Crystal record: SrAu3Zn2 (P6/mmm)

SrAu3Zn2 was built from SrRh3Zn2 (P6/mmm) by replacing Rh by Au.

How was it computed?
The geometry is from r2SCAN (our DFT code, 500 eV cutoff) under symmetry constraints. Values from PBEsol (our DFT code) follow a separate relaxation.

Computing times, on virtual CPUs of a shared AMD EPYC server
Method | k-points | One run
r2SCAN (our DFT code) | 8×8×9 | 43 s on 1 CPU
PBEsol (our DFT code) | 8×8×9 | 28 s on 1 CPU
rMS-RPBEl (VASP) | 8×8×9 | not given
r2SCAN+rVV10 (VASP) | 8×8×9 | not given
HISS (our DFT code) | 7×7×7 | 41 s on 6 CPUs
HSE06 (our DFT code) | 7×7×7 | 40 s on 6 CPUs
One run is the wall time to compute the 6-atom cell from scratch, at fixed geometry with those k-points, plus any analysis of its bands, orbitals and charges, which differs between methods.

The plasma energy is the unscreened one, from the bands' slopes on the Fermi surface, which was sampled on a fine grid of its own, and not on the k-mesh. It is not the plasmon's energy, which is shifted by transitions between bands. Among metals that have been measured, Drude fits to optical data mostly come within 10% of such values for simple and noble metals. They are up to about 40% lower for transition metals and their compounds, and lower still for strongly correlated ones. The mean over directions is a root mean square, and can be far from the value in any one direction: here the values in the basal plane and along c differ by a factor of up to 1.6. Spin-orbit coupling can matter with Au: in tests on metals with 5d elements, it lowered the plasma energy by 5% typically and 17% at most. The resistivity is only the part that phonons cause in a perfect, ordered crystal, by the Boltzmann equation with harmonic phonons and no thermal expansion. In tests, half of 74 compounds measured 1.1 to 2 times r2SCAN's value, or 1.2 to 2.1 times PBEsol's, in part from their defects. A quarter measured more, carbides often several times as much, and a few about a third less than was computed. Spin-orbit coupling is left out, and can matter with Au: in tests with Ta, W, Re, Ir and Pt, leaving it out put the resistivity 4 to 36% low. The mean over directions is the inverse of the mean conductivity, and is near a polycrystal's value.

Where are the atoms?
data_SrAu3Zn2
_symmetry_space_group_name_H-M 'P6/mmm'
_symmetry_Int_Tables_number 191
_cell_length_a 5.825
_cell_length_b 5.825
_cell_length_c 4.103
_cell_angle_alpha 90
_cell_angle_beta 90
_cell_angle_gamma 120
loop_
_atom_site_label
_atom_site_fract_x
_atom_site_fract_y
_atom_site_fract_z
Zn1 0.3333 0.6667 0
Sr1 0 0 0
Au1 0 0.5 0.5

What is known of its stability?
At 0 K, r2SCAN finds no imaginary vibration in a supercell of 72 atoms.

What does the calculation predict?
Property | Method and value
Formation energy (eV/atom) | r2SCAN gives −0.497, PBEsol gives −0.461
Volume per atom (Å³) | r2SCAN gives 20.10, PBEsol gives 19.51
Resistivity from phonons at 300 K (mean over directions), in μΩ cm | r2SCAN gives 14.11, PBEsol gives 14.02
Drude plasma energy (mean over directions), in eV | r2SCAN gives 6.87, PBEsol gives 6.79

It has no band gap in r2SCAN. It has none in HISS or HSE06 either.